Relaxed structures: Ca3Ga2Ge2

One point defect at a time was put into Ca3Ga2Ge2: Ge vacancy; Ga interstitial. The perfect cell has 35 atoms. Its lattice was held, and the atoms relaxed.

Ca3Ga2Ge2 (Immm), relaxed in PBEsol:
{"group": "Immm", "cell": {"a": 4.054, "b": 4.446, "c": 18.181}, "sites": [["Ca", "2a", 0, 0, 0], ["Ca", "4j", 0, 0.5, 0.3157], ["Ga", "4i", 0, 0, 0.4338], ["Ge", "4j", 0, 0.5, 0.1453]]}

A neutral Ge vacancy in Ca3Ga2Ge2 (Immm), 35-atom cell, relaxed in r2SCAN:
34
Lattice="8.1542 -4.5143 0 4.0771 9.0286 0 -6.1157 -2.2572 9.1165" pbc="T T T"
Ca 0.005 0.017 0.018
Ca 8.149 -0.017 0.018
Ga 6.104 -2.256 1.173
Ga 6.111 2.245 1.204
Ga 2.051 2.256 1.173
Ga 10.193 2.257 1.226
Ga 6.12 6.784 1.204
Ge 0 2.257 2.621
Ge 4.063 -2.273 2.679
Ge 4.092 2.273 2.679
Ge 8.141 2.273 2.657
Ge 4.091 6.756 2.657
Ca 6.127 -4.503 3.35
Ca 2.027 4.503 3.35
Ca 6.116 4.514 3.266
Ca 2.037 -0.004 3.353
Ca 6.117 0.004 3.353
Ca -0.056 -2.237 5.79
Ca 4.151 -2.245 5.8
Ca 4.003 2.245 5.8
Ca 0 2.257 5.753
Ca 0.056 6.751 5.79
Ge 2.046 -0.057 6.496
Ge -2.028 0.001 6.497
Ge 6.108 0.057 6.496
Ge 2.028 4.513 6.497
Ga 0.143 -4.489 7.833
Ga -4.22 -0.025 7.833
Ga 4.077 0 7.941
Ga 0.003 0.06 7.914
Ga -0.003 4.455 7.914
Ca -2.039 -2.257 9.074
Ca -2.06 2.241 9.11
Ca 2.06 2.273 9.11

A neutral Ge vacancy in Ca3Ga2Ge2 (Immm), 35-atom cell, relaxed in PBEsol:
34
Lattice="8.1084 -4.4456 0 4.0542 8.8912 0 -6.0813 -2.2228 9.0903" pbc="T T T"
Ca 0.008 -0.008 0.039
Ca 8.1 0.008 0.039
Ga 6.076 -2.225 1.164
Ga 2.032 2.225 1.164
Ga 6.075 2.225 1.205
Ga 10.136 2.223 1.224
Ga 6.087 6.666 1.205
Ge 0 2.223 2.626
Ge 4.046 -2.238 2.673
Ge 4.063 2.238 2.673
Ge 8.096 2.236 2.662
Ge 4.066 6.655 2.662
Ca 2.027 -0.001 3.35
Ca 6.082 0.001 3.35
Ca 6.081 4.446 3.293
Ca 6.092 -4.434 3.353
Ca 2.016 4.434 3.353
Ca 0 2.223 5.726
Ca -0.052 -2.195 5.759
Ca 4.11 -2.212 5.763
Ca 3.999 2.212 5.763
Ca 0.052 6.641 5.759
Ge -2.043 0.002 6.475
Ge 2.032 -0.045 6.458
Ge 6.077 0.045 6.458
Ge 2.043 4.444 6.475
Ga 0.189 -4.42 7.802
Ga -4.243 -0.026 7.802
Ga 4.054 0 7.907
Ga -0.005 0.062 7.89
Ga 0.005 4.383 7.89
Ca -2.027 -2.223 9.046
Ca -2.047 2.211 9.084
Ca 2.047 2.235 9.084

A neutral Ga interstitial in Ca3Ga2Ge2 (Immm), 35-atom cell, relaxed in r2SCAN:
36
Lattice="8.1542 -4.5143 0 4.0771 9.0286 0 -6.1157 -2.2572 9.1165" pbc="T T T"
Ca 0.173 -0.106 0.14
Ca 3.904 0.106 0.14
Ca 8.327 0.135 0.136
Ca 7.981 4.379 0.136
Ga 6.116 -2.257 1.117
Ga 10.206 2.183 1.2
Ga 2.012 2.299 1.2
Ga 6.103 2.332 1.2
Ga 6.143 6.73 1.2
Ge 4.078 -2.269 2.64
Ge -0.001 2.269 2.64
Ge 4.067 2.25 2.585
Ge 4.087 6.778 2.585
Ge 8.154 2.257 2.652
Ca 6.097 -4.479 3.298
Ca 2.039 0 3.33
Ca 6.135 -0.035 3.298
Ca 2.061 4.51 3.36
Ca 6.094 4.519 3.36
Ca -0.009 -2.127 5.497
Ca 4.086 2.127 5.497
Ca 4.081 -2.214 5.788
Ca -0.004 2.214 5.788
Ca 0 6.771 5.797
Ge -2.077 0.021 6.448
Ge 2.039 0 6.426
Ge 6.154 -0.021 6.448
Ge 1.884 -4.509 6.588
Ge 2.193 4.509 6.588
Ga -0.013 -0.294 7.888
Ga -4.127 0.045 7.907
Ga 4.09 0.294 7.888
Ga 0.05 4.469 7.907
Ga 0.007 -3.26 7.994
Ga 4.07 3.26 7.994
Ca -2.039 2.257 9.11

A neutral Ga interstitial in Ca3Ga2Ge2 (Immm), 35-atom cell, relaxed in PBEsol:
36
Lattice="8.1084 -4.4456 0 4.0542 8.8912 0 -6.0813 -2.2228 9.0903" pbc="T T T"
Ca 8.29 0.138 0.136
Ca 7.927 4.308 0.136
Ca 0.184 -0.097 0.153
Ca 3.871 0.097 0.153
Ga 6.081 -2.223 1.11
Ga 10.148 2.173 1.198
Ga 2 2.28 1.2
Ga 6.069 2.272 1.198
Ga 6.108 6.611 1.2
Ge 4.059 -2.231 2.644
Ge -0.004 2.231 2.644
Ge 4.047 2.223 2.584
Ge 4.062 6.668 2.584
Ge 8.108 2.223 2.658
Ca 6.063 -4.408 3.302
Ca 2.027 0 3.324
Ca 6.099 -0.038 3.302
Ca 2.044 4.445 3.363
Ca 6.064 4.446 3.363
Ca -0.012 -2.099 5.466
Ca 4.066 2.099 5.466
Ca 4.048 -2.184 5.762
Ca 0.006 2.184 5.762
Ca 0 6.668 5.77
Ge -2.069 0.024 6.421
Ge 2.027 0 6.393
Ge 6.123 -0.024 6.421
Ge 1.864 -4.437 6.563
Ge 2.19 4.437 6.563
Ga -0.014 -0.283 7.859
Ga -4.105 0.037 7.882
Ga 4.068 0.283 7.859
Ga 0.051 4.408 7.882
Ga 0.004 -3.179 7.97
Ga 4.05 3.179 7.97
Ca -2.027 2.223 9.075
